Relaxed structures: PdSe2

In PdSe2, one Se atom in 16 was replaced by P or As. All runs used one cell of 24 atoms, in which the atoms and the lattice relaxed.

P substituting for Se in PdSe2 (Pa-3), 1 in 16, relaxed in PBE (Quantum ESPRESSO):
{"group": "R3", "cell": {"a": 8.806, "c": 21.728}, "sites": [["P", "3a", 0, 0, 0.6935], ["Pd", "3a", 0, 0, 0.4997], ["Pd", "3a", 0, 0, 0.999], ["Pd", "9b", 0.0015, 0.5001, 0.4997], ["Pd", "9b", 0.1761, 0.8228, 0.3353], ["Se", "3a", 0, 0, 0.1963], ["Se", "3a", 0, 0, 0.3077], ["Se", "3a", 0, 0, 0.801], ["Se", "9b", 0.0134, 0.7577, 0.0646], ["Se", "9b", 0.0172, 0.7586, 0.5644], ["Se", "9b", 0.0897, 0.4062, 0.602], ["Se", "9b", 0.0904, 0.4074, 0.1017]]}
